Relaxed structures: Ba2ZnO3

In Ba2ZnO3, a fraction x of the Zn atoms was replaced by Hg. Every composition used one cell of 24 atoms with 4 of these sites, and the atoms and the lattice relaxed.

Ba2ZnO3 (C2/c), relaxed in HSE06 (VASP):
{"group": "C2/c", "cell": {"a": 5.891, "b": 11.369, "c": 12.535, "beta": 93.28}, "sites": [["Ba", "8f", 0.2349, 0.2057, 0.8477], ["Ba", "8f", 0.2386, 0.1038, 0.4249], ["O", "4e", 0, 0.0061, 0.75], ["O", "4e", 0, 0.4058, 0.75], ["O", "8f", 0.1764, 0.3289, 0.3678], ["O", "8f", 0.2224, 0.0987, 0.0345], ["Zn", "8f", 0.2294, 0.498, 0.3363]]}

Ba8Zn3HgO12 (P1), relaxed in PBEsol (VASP):
24
Lattice="2.9736 -5.7439 0.0017 2.8723 5.6914 -0.0241 -0.8457 -0.0217 12.5368" pbc="T T T"
O 1.249 -1.136 0.456
Ba 4.401 -1.228 0.993
O 1.732 1.955 1.691
Ba 4.311 2.337 1.93
Zn 1.46 0.025 2.059
O 2.728 -1.106 3.121
O 2.784 -5.685 3.157
Zn 4.003 -0.014 4.21
Ba 1.068 2.321 4.337
O 3.667 1.906 4.615
Ba 1.087 -1.202 5.297
O 4.181 -1.174 5.806
O 0.876 1.097 6.624
Ba 4.007 1.15 7.159
O 1.45 -1.955 7.881
Ba 4.006 -2.391 8.086
Zn 1.051 -0.045 8.238
O -0.538 -0.185 9.344
O 2.234 1.298 9.261
Hg 3.285 -0.19 10.431
Ba 0.609 -2.395 10.658
O 3.284 -2.243 10.97
Ba 0.48 1.111 11.631
O 3.717 1.168 12.241

Ba8Zn3HgO12 (P1), relaxed in r2SCAN (VASP):
24
Lattice="2.9979 -5.7968 0.003 2.8889 5.7403 -0.022 -0.8438 -0.0202 12.6724" pbc="T T T"
O 1.274 -1.137 0.477
Ba 4.423 -1.238 1.006
O 1.725 1.959 1.721
Ba 4.334 2.357 1.949
Zn 1.466 0.022 2.092
O 2.753 -1.085 3.156
O -0.183 0.027 3.193
Zn 4.049 -0.022 4.252
Ba 1.082 2.339 4.386
O 3.719 1.904 4.66
Ba 1.114 -1.215 5.357
O 4.205 -1.183 5.857
O 0.905 1.101 6.709
Ba 4.033 1.159 7.236
O 1.461 -1.954 7.98
Ba 4.044 -2.415 8.169
Zn 1.051 -0.04 8.331
O -0.542 -0.158 9.434
O 2.255 1.29 9.366
Hg 3.299 -0.203 10.531
Ba 0.611 -2.419 10.779
O 3.341 -2.252 11.09
Ba 0.482 1.122 11.763
O 3.729 1.178 12.366

Ba4ZnHgO6 (Cc), relaxed in PBEsol (VASP):
{"group": "Cc", "cell": {"a": 5.913, "b": 11.566, "c": 12.634, "beta": 94.47}, "sites": [["Ba", "4a", 0.225, 0.1058, 0.4215], ["Ba", "4a", 0.2296, 0.2069, 0.8504], ["Ba", "4a", 0.2721, 0.2937, 0.1518], ["Ba", "4a", 0.2778, 0.4003, 0.5741], ["Hg", "4a", 0.311, 0.0125, 0.6654], ["O", "4a", 0.0077, 0.3853, 0.7602], ["O", "4a", 0.1647, 0.3316, 0.3666], ["O", "4a", 0.211, 0.107, 0.025], ["O", "4a", 0.2825, 0.4019, 0.9683], ["O", "4a", 0.313, 0.191, 0.6226], ["O", "4a", 0.4817, 0.4879, 0.2535], ["Zn", "4a", 0.2237, 0.498, 0.3406]]}

Ba4ZnHgO6 (Cc), relaxed in r2SCAN (VASP):
{"group": "Cc", "cell": {"a": 5.944, "b": 11.681, "c": 12.783, "beta": 94.46}, "sites": [["Ba", "4a", 0.2269, 0.1053, 0.4216], ["Ba", "4a", 0.2296, 0.2075, 0.8512], ["Ba", "4a", 0.2736, 0.2934, 0.1514], ["Ba", "4a", 0.2775, 0.4002, 0.5738], ["Hg", "4a", 0.3126, 0.0135, 0.6665], ["O", "4a", 0.0075, 0.3872, 0.7599], ["O", "4a", 0.1666, 0.3327, 0.3654], ["O", "4a", 0.2147, 0.1071, 0.0259], ["O", "4a", 0.2776, 0.403, 0.9672], ["O", "4a", 0.3065, 0.1899, 0.6226], ["O", "4a", 0.4819, 0.4906, 0.2542], ["Zn", "4a", 0.225, 0.498, 0.3402]]}

Ba8ZnHg3O12 (P1), relaxed in PBEsol (VASP):
24
Lattice="2.9515 -5.828 -0.0262 3.0292 5.8686 -0.0229 -0.9196 -0.0016 12.6666" pbc="T T T"
O 1.199 -1.123 0.418
Ba 4.539 -1.188 0.987
O 1.89 1.963 1.652
Ba 4.463 2.462 1.88
Zn 1.472 0.043 2.007
O 2.69 -1.291 3.018
O -0.141 0.161 3.111
Hg 3.796 0.188 4.196
Ba 1.072 2.451 4.362
O 3.757 2.272 4.679
Ba 0.903 -1.159 5.305
O 4.318 -1.202 5.939
O 0.798 1.252 6.582
Ba 4.223 1.238 7.261
O 1.401 -2.203 7.9
Ba 4.041 -2.39 8.143
Hg 1.308 -0.114 8.371
O 2.322 1.547 9.475
O 2.348 5.593 9.457
Hg 3.385 -0.103 10.616
Ba 0.541 -2.393 10.814
O 3.167 -2.187 11.149
Ba 0.459 1.201 11.753
O 3.831 1.277 12.36

Ba8ZnHg3O12 (P1), relaxed in r2SCAN (VASP):
24
Lattice="2.952 -5.8855 -0.027 3.0436 5.9336 -0.0358 -0.9493 -0.0157 12.8471" pbc="T T T"
O 1.219 -1.122 0.429
Ba 4.513 -1.208 1.007
O 1.867 1.971 1.679
Ba 4.473 2.495 1.893
Zn 1.445 0.042 2.034
O 2.783 -5.754 3.103
O 2.679 -1.279 3.059
Hg 3.774 0.213 4.23
Ba 1.054 2.482 4.437
O 3.798 2.295 4.726
Ba 0.893 -1.162 5.39
O 4.279 -1.204 5.998
O 0.814 1.25 6.673
Ba 4.24 1.244 7.343
O 1.342 -2.204 7.996
Ba 4.048 -2.425 8.229
Hg 1.364 -0.143 8.532
O 2.342 5.655 9.547
O 2.28 1.528 9.602
Hg 3.461 -0.123 10.795
Ba 0.507 -2.436 10.972
O 3.143 -2.229 11.298
Ba 0.493 1.207 11.927
O 3.746 1.294 12.516

Ba2HgO3 (C2/c), relaxed in HSE06 (VASP):
{"group": "C2/c", "cell": {"a": 6.267, "b": 11.813, "c": 12.746, "beta": 94.18}, "sites": [["Ba", "8f", 0.2039, 0.1041, 0.4194], ["Ba", "8f", 0.2299, 0.2076, 0.8504], ["Hg", "8f", 0.1952, 0.4913, 0.3414], ["O", "4e", 0, 0.0182, 0.75], ["O", "4e", 0, 0.3739, 0.75], ["O", "8f", 0.1539, 0.3141, 0.3752], ["O", "8f", 0.1916, 0.1069, 0.0245]]}

Ba2HgO3 (C2/c), relaxed in r2SCAN (VASP):
{"group": "C2/c", "cell": {"a": 6.116, "b": 11.94, "c": 12.845, "beta": 94.53}, "sites": [["Ba", "8f", 0.2096, 0.1026, 0.4199], ["Ba", "8f", 0.226, 0.2081, 0.8508], ["Hg", "8f", 0.1893, 0.4877, 0.3403], ["O", "4e", 0, 0.0185, 0.75], ["O", "4e", 0, 0.3739, 0.75], ["O", "8f", 0.1677, 0.3107, 0.374], ["O", "8f", 0.2041, 0.1056, 0.0243]]}
